Relaxed structures: YCuO2

A uniaxial stress strained YCuO2 along [11-20]. Positive strain is tensile. The atoms and the rest of the lattice relaxed, so that the only stress is the imposed one.

YCuO2 (R-3m), relaxed in optB88-vdW (VASP):
{"group": "R-3m", "cell": {"a": 3.534, "c": 17.179}, "sites": [["Cu", "3b", 0, 0, 0.5], ["O", "6c", 0, 0, 0.3934], ["Y", "3a", 0, 0, 0]]}

YCuO2 (R-3m), -2% uniaxial strain along [11-20], relaxed in r2SCAN (our DFT code):
{"group": "C2/m", "cell": {"a": 6.147, "b": 3.462, "c": 6.06, "beta": 109.97}, "sites": [["Cu", "2d", 0, 0.5, 0.5], ["O", "4i", 0.1072, 0.5, 0.8178], ["Y", "2a", 0, 0, 0]]}

YCuO2 (R-3m), -2% uniaxial strain along [11-20], relaxed in PBEsol (our DFT code):
{"group": "C2/m", "cell": {"a": 6.116, "b": 3.444, "c": 6.02, "beta": 109.98}, "sites": [["Cu", "2d", 0, 0.5, 0.5], ["O", "4i", 0.1076, 0.5, 0.8184], ["Y", "2a", 0, 0, 0]]}

YCuO2 (R-3m), -2% uniaxial strain along [11-20], relaxed in optB88-vdW (VASP):
{"group": "C2/m", "cell": {"a": 6.151, "b": 3.464, "c": 6.116, "beta": 109.78}, "sites": [["Cu", "2d", 0, 0.5, 0.5], ["O", "4i", 0.1075, 0.5, 0.8183], ["Y", "2a", 0, 0, 0]]}

YCuO2 (R-3m), -2% uniaxial strain along [11-20], relaxed in r2SCAN+D3(BJ) (our DFT code):
{"group": "C2/m", "cell": {"a": 6.123, "b": 3.448, "c": 6.049, "beta": 109.93}, "sites": [["Cu", "2d", 0, 0.5, 0.5], ["O", "4i", 0.1072, 0.5, 0.8175], ["Y", "2a", 0, 0, 0]]}

YCuO2 (R-3m), -2% uniaxial strain along [11-20], relaxed in LDA (SIESTA):
{"group": "C2/m", "cell": {"a": 6.057, "b": 3.411, "c": 5.986, "beta": 109.87}, "sites": [["Cu", "2d", 0, 0.5, 0.5], ["O", "4i", 0.108, 0.5, 0.8186], ["Y", "2a", 0, 0, 0]]}

YCuO2 (R-3m), -1% uniaxial strain along [11-20], relaxed in r2SCAN (our DFT code):
{"group": "C2/m", "cell": {"a": 6.133, "b": 3.497, "c": 6.041, "beta": 109.88}, "sites": [["Cu", "2d", 0, 0.5, 0.5], ["O", "4i", 0.1068, 0.5, 0.8185], ["Y", "2a", 0, 0, 0]]}

YCuO2 (R-3m), -1% uniaxial strain along [11-20], relaxed in PBEsol (our DFT code):
{"group": "C2/m", "cell": {"a": 6.101, "b": 3.479, "c": 6.002, "beta": 109.91}, "sites": [["Cu", "2d", 0, 0.5, 0.5], ["O", "4i", 0.1071, 0.5, 0.8191], ["Y", "2a", 0, 0, 0]]}

YCuO2 (R-3m), -1% uniaxial strain along [11-20], relaxed in optB88-vdW (VASP):
{"group": "C2/m", "cell": {"a": 6.136, "b": 3.499, "c": 6.097, "beta": 109.7}, "sites": [["Cu", "2d", 0, 0.5, 0.5], ["O", "4i", 0.107, 0.5, 0.819], ["Y", "2a", 0, 0, 0]]}

YCuO2 (R-3m), -1% uniaxial strain along [11-20], relaxed in r2SCAN+D3(BJ) (our DFT code):
{"group": "C2/m", "cell": {"a": 6.109, "b": 3.483, "c": 6.031, "beta": 109.84}, "sites": [["Cu", "2d", 0, 0.5, 0.5], ["O", "4i", 0.1067, 0.5, 0.8182], ["Y", "2a", 0, 0, 0]]}

YCuO2 (R-3m), -1% uniaxial strain along [11-20], relaxed in LDA (SIESTA):
{"group": "C2/m", "cell": {"a": 6.043, "b": 3.445, "c": 5.969, "beta": 109.86}, "sites": [["Cu", "2d", 0, 0.5, 0.5], ["O", "4i", 0.1071, 0.5, 0.8193], ["Y", "2a", 0, 0, 0]]}

YCuO2 (R-3m), +1% uniaxial strain along [11-20], relaxed in r2SCAN (our DFT code):
{"group": "C2/m", "cell": {"a": 6.104, "b": 3.568, "c": 6.005, "beta": 109.71}, "sites": [["Cu", "2d", 0, 0.5, 0.5], ["O", "4i", 0.106, 0.5, 0.8198], ["Y", "2a", 0, 0, 0]]}

YCuO2 (R-3m), +1% uniaxial strain along [11-20], relaxed in PBEsol (our DFT code):
{"group": "C2/m", "cell": {"a": 6.073, "b": 3.55, "c": 5.965, "beta": 109.74}, "sites": [["Cu", "2d", 0, 0.5, 0.5], ["O", "4i", 0.1062, 0.5, 0.8205], ["Y", "2a", 0, 0, 0]]}

YCuO2 (R-3m), +1% uniaxial strain along [11-20], relaxed in optB88-vdW (VASP):
{"group": "C2/m", "cell": {"a": 6.107, "b": 3.57, "c": 6.061, "beta": 109.52}, "sites": [["Cu", "2d", 0, 0.5, 0.5], ["O", "4i", 0.1062, 0.5, 0.8204], ["Y", "2a", 0, 0, 0]]}

YCuO2 (R-3m), +1% uniaxial strain along [11-20], relaxed in r2SCAN+D3(BJ) (our DFT code):
{"group": "C2/m", "cell": {"a": 6.08, "b": 3.554, "c": 5.994, "beta": 109.65}, "sites": [["Cu", "2d", 0, 0.5, 0.5], ["O", "4i", 0.1059, 0.5, 0.8196], ["Y", "2a", 0, 0, 0]]}

YCuO2 (R-3m), +1% uniaxial strain along [11-20], relaxed in LDA (SIESTA):
{"group": "C2/m", "cell": {"a": 6.014, "b": 3.515, "c": 5.931, "beta": 109.65}, "sites": [["Cu", "2d", 0, 0.5, 0.5], ["O", "4i", 0.1062, 0.5, 0.8208], ["Y", "2a", 0, 0, 0]]}

YCuO2 (R-3m), +2% uniaxial strain along [11-20], relaxed in r2SCAN (our DFT code):
{"group": "C2/m", "cell": {"a": 6.089, "b": 3.603, "c": 5.988, "beta": 109.63}, "sites": [["Cu", "2d", 0, 0.5, 0.5], ["O", "4i", 0.1057, 0.5, 0.8205], ["Y", "2a", 0, 0, 0]]}

YCuO2 (R-3m), +2% uniaxial strain along [11-20], relaxed in PBEsol (our DFT code):
{"group": "C2/m", "cell": {"a": 6.058, "b": 3.585, "c": 5.948, "beta": 109.67}, "sites": [["Cu", "2d", 0, 0.5, 0.5], ["O", "4i", 0.1058, 0.5, 0.8212], ["Y", "2a", 0, 0, 0]]}

YCuO2 (R-3m), +2% uniaxial strain along [11-20], relaxed in optB88-vdW (VASP):
{"group": "C2/m", "cell": {"a": 6.092, "b": 3.605, "c": 6.044, "beta": 109.44}, "sites": [["Cu", "2d", 0, 0.5, 0.5], ["O", "4i", 0.1058, 0.5, 0.8211], ["Y", "2a", 0, 0, 0]]}

YCuO2 (R-3m), +2% uniaxial strain along [11-20], relaxed in r2SCAN+D3(BJ) (our DFT code):
{"group": "C2/m", "cell": {"a": 6.065, "b": 3.589, "c": 5.976, "beta": 109.57}, "sites": [["Cu", "2d", 0, 0.5, 0.5], ["O", "4i", 0.1056, 0.5, 0.8203], ["Y", "2a", 0, 0, 0]]}

YCuO2 (R-3m), +2% uniaxial strain along [11-20], relaxed in LDA (SIESTA):
{"group": "C2/m", "cell": {"a": 5.999, "b": 3.55, "c": 5.913, "beta": 109.56}, "sites": [["Cu", "2d", 0, 0.5, 0.5], ["O", "4i", 0.1057, 0.5, 0.8216], ["Y", "2a", 0, 0, 0]]}

YCuO2 (R-3m), +2% uniaxial strain along [11-20], other dimensions held, relaxed in r2SCAN (our DFT code):
{"group": "C2/m", "cell": {"a": 6.119, "b": 3.603, "c": 6.023, "beta": 109.79}, "sites": [["Cu", "2d", 0, 0.5, 0.5], ["O", "4i", 0.1055, 0.5, 0.8201], ["Y", "2a", 0, 0, 0]]}

YCuO2 (R-3m), +2% uniaxial strain along [11-20], other dimensions held, relaxed in PBEsol (our DFT code):
{"group": "C2/m", "cell": {"a": 6.087, "b": 3.585, "c": 5.983, "beta": 109.82}, "sites": [["Cu", "2d", 0, 0.5, 0.5], ["O", "4i", 0.1056, 0.5, 0.8208], ["Y", "2a", 0, 0, 0]]}

YCuO2 (R-3m), +2% uniaxial strain along [11-20], other dimensions held, relaxed in optB88-vdW (VASP):
{"group": "C2/m", "cell": {"a": 6.122, "b": 3.605, "c": 6.079, "beta": 109.61}, "sites": [["Cu", "2d", 0, 0.5, 0.5], ["O", "4i", 0.1056, 0.5, 0.8208], ["Y", "2a", 0, 0, 0]]}

YCuO2 (R-3m), +2% uniaxial strain along [11-20], other dimensions held, relaxed in r2SCAN+D3(BJ) (our DFT code):
{"group": "C2/m", "cell": {"a": 6.094, "b": 3.589, "c": 6.012, "beta": 109.75}, "sites": [["Cu", "2d", 0, 0.5, 0.5], ["O", "4i", 0.1053, 0.5, 0.8199], ["Y", "2a", 0, 0, 0]]}

YCuO2 (R-3m), +2% uniaxial strain along [11-20], other dimensions held, relaxed in LDA (SIESTA):
{"group": "C2/m", "cell": {"a": 6.028, "b": 3.55, "c": 5.949, "beta": 109.74}, "sites": [["Cu", "2d", 0, 0.5, 0.5], ["O", "4i", 0.1055, 0.5, 0.8211], ["Y", "2a", 0, 0, 0]]}
